Relaxed structures: In2PbCl2Br2

In In2PbCl2Br2, one Pb atom in 5 was replaced by Ga or Sn. All runs used one cell of 35 atoms, in which the atoms and the lattice relaxed.

In2PbCl2Br2 (P-1), relaxed in rVV10:
{"group": "P-1", "cell": {"a": 4.31, "b": 7.414, "c": 8.268, "alpha": 112.34, "beta": 105.06, "gamma": 90.17}, "sites": [["Br", "2i", 0.205, 0.22, 0.4112], ["Cl", "2i", 0.4903, 0.2559, 0.978], ["In", "2i", 0.1421, 0.6079, 0.2844], ["Pb", "1a", 0, 0, 0]]}

In2PbCl2Br2 (P-1), relaxed in r2SCAN+rVV10:
{"group": "P-1", "cell": {"a": 4.303, "b": 7.427, "c": 8.108, "alpha": 112.88, "beta": 105.39, "gamma": 90.04}, "sites": [["Br", "2i", 0.2078, 0.2336, 0.4161], ["Cl", "2i", 0.4897, 0.25, 0.979], ["In", "2i", 0.1388, 0.5993, 0.2782], ["Pb", "1a", 0, 0, 0]]}

Ga substituting for Pb in In2PbCl2Br2 (P-1), 1 in 5, relaxed in rVV10:
{"group": "P-1", "cell": {"a": 10.244, "b": 10.549, "c": 11.238, "alpha": 75.24, "beta": 73.56, "gamma": 89.32}, "sites": [["Br", "2i", 0.0068, 0.592, 0.7973], ["Br", "2i", 0.1767, 0.8009, 0.0243], ["Br", "2i", 0.2015, 0.612, 0.3855], ["Br", "2i", 0.3872, 0.7949, 0.6365], ["Br", "2i", 0.4092, 0.9919, 0.2049], ["Cl", "2i", 0.0204, 0.9915, 0.7543], ["Cl", "2i", 0.1688, 0.1774, 0.4414], ["Cl", "2i", 0.215, 0.1686, 0.9201], ["Cl", "2i", 0.4074, 0.4146, 0.154], ["Cl", "2i", 0.4079, 0.4152, 0.6738], ["Ga", "1a", 0, 0, 0], ["In", "2i", 0.0528, 0.3351, 0.7107], ["In", "2i", 0.1524, 0.858, 0.5005], ["In", "2i", 0.2574, 0.5581, 0.9042], ["In", "2i", 0.3533, 0.073, 0.6768], ["In", "2i", 0.4481, 0.7427, 0.1048], ["Pb", "2i", 0.2039, 0.204, 0.1773], ["Pb", "2i", 0.3793, 0.3855, 0.4196]]}

Ga substituting for Pb in In2PbCl2Br2 (P-1), 1 in 5, relaxed in r2SCAN+rVV10:
{"group": "P-1", "cell": {"a": 9.983, "b": 10.378, "c": 11.245, "alpha": 74.34, "beta": 72.68, "gamma": 87.95}, "sites": [["Br", "2i", 0.0189, 0.5887, 0.7813], ["Br", "2i", 0.1625, 0.787, 0.038], ["Br", "2i", 0.2052, 0.6127, 0.3832], ["Br", "2i", 0.3766, 0.7939, 0.6724], ["Br", "2i", 0.408, 0.9889, 0.201], ["Cl", "2i", 0.0221, 0.9816, 0.7625], ["Cl", "2i", 0.1664, 0.1738, 0.4261], ["Cl", "2i", 0.2229, 0.1495, 0.9137], ["Cl", "2i", 0.4047, 0.4181, 0.1617], ["Cl", "2i", 0.4068, 0.43, 0.6706], ["Ga", "1a", 0, 0, 0], ["In", "2i", 0.0542, 0.3305, 0.7025], ["In", "2i", 0.1538, 0.8543, 0.5139], ["In", "2i", 0.2605, 0.5462, 0.9014], ["In", "2i", 0.3634, 0.0801, 0.6755], ["In", "2i", 0.4429, 0.7353, 0.1084], ["Pb", "2i", 0.2083, 0.2148, 0.1645], ["Pb", "2i", 0.3756, 0.3736, 0.4264]]}

Sn substituting for Pb in In2PbCl2Br2 (P-1), 1 in 5, relaxed in rVV10:
{"group": "P-1", "cell": {"a": 10.316, "b": 10.644, "c": 11.301, "alpha": 77.85, "beta": 74.03, "gamma": 89.56}, "sites": [["Br", "2i", 0.0031, 0.5902, 0.8045], ["Br", "2i", 0.1984, 0.7944, 0.0041], ["Br", "2i", 0.2051, 0.6176, 0.384], ["Br", "2i", 0.402, 0.808, 0.5943], ["Br", "2i", 0.4035, 0.9954, 0.2041], ["Cl", "2i", 0.0136, 0.9974, 0.7425], ["Cl", "2i", 0.1764, 0.2017, 0.4593], ["Cl", "2i", 0.2117, 0.1959, 0.9367], ["Cl", "2i", 0.3866, 0.4064, 0.6653], ["Cl", "2i", 0.4159, 0.4024, 0.1429], ["In", "2i", 0.0439, 0.3281, 0.7214], ["In", "2i", 0.1571, 0.8711, 0.4821], ["In", "2i", 0.2461, 0.5333, 0.9176], ["In", "2i", 0.3553, 0.0667, 0.6826], ["In", "2i", 0.4469, 0.7372, 0.1118], ["Pb", "2i", 0.1997, 0.2029, 0.1975], ["Pb", "2i", 0.3948, 0.4001, 0.4042], ["Sn", "1a", 0, 0, 0]]}
